Crystal record: RbKZn2F6 (P4/mmm)

This crystal was modelled from RbKHg2F6 (P4/mmm; itself made from KHgF3 by substitution) by replacing Hg by Zn.

GPAW relaxed the cell in PBEsol, with GPAW's PBE PAW data sets, plane waves to 600 eV, Gaussian smearing of 0.02 eV. That geometry also served for the hybrid HSE06@PBE (GPAW). A copy was also relaxed with the machine-learned potential SevenNet-l3i5.

Computing times, on virtual CPUs of a shared server
Method | k-points | One run
PBEsol (GPAW) | 6×6×3 | 2.1 min on 2 CPUs
HSE06@PBE (GPAW) | 3×3×2 | 78 s on 2 CPUs
SevenNet-l3i5 | n/a | under 1 s on 1 CPU
One run is the wall time to compute the 10-atom cell from scratch, at fixed geometry with those k-points, plus any analysis of its bands, orbitals and charges, which differs between methods.

The HSE06@PBE k-mesh misses a band edge, which was reached by a step of 0.23 eV along the PBEsol bands.

Property | Method and value
Band gap (eV) | PBEsol gives 3.66, HSE06@PBE gives 6.32
Formation energy (eV/atom) | PBEsol gives −2.542, SevenNet-l3i5 gives −2.592
Volume per atom (Å³) | PBEsol gives 13.57, SevenNet-l3i5 gives 14.36
Bulk modulus (GPa) | SevenNet-l3i5 gives 70
Harmonic-mean electron mass (m_e) | PBEsol gives 0.425

In PBEsol the gap is indirect; the valence edge is mainly Zn d and F p; the conduction edge is mainly Zn s and F s.

At 0 K, SevenNet-l3i5 finds no imaginary vibration in a supercell of 40 atoms.

The crystal is tetragonal (P4/mmm). Its primitive cell in fractional coordinates:
a, b, c = 4.079, 4.079, 8.156 Å; α, β, γ = 90°, 90°, 90°
F 0.5 0.5 0
F 0 0.5 0.2445
F 0.5 0 0.2445
F 0.5 0.5 0.5
F 0 0.5 0.7555
F 0.5 0 0.7555
K 0 0 0
Rb 0 0 0.5
Zn 0.5 0.5 0.2479
Zn 0.5 0.5 0.7521

Zn has 6 F at 2.02 to 2.06 Å.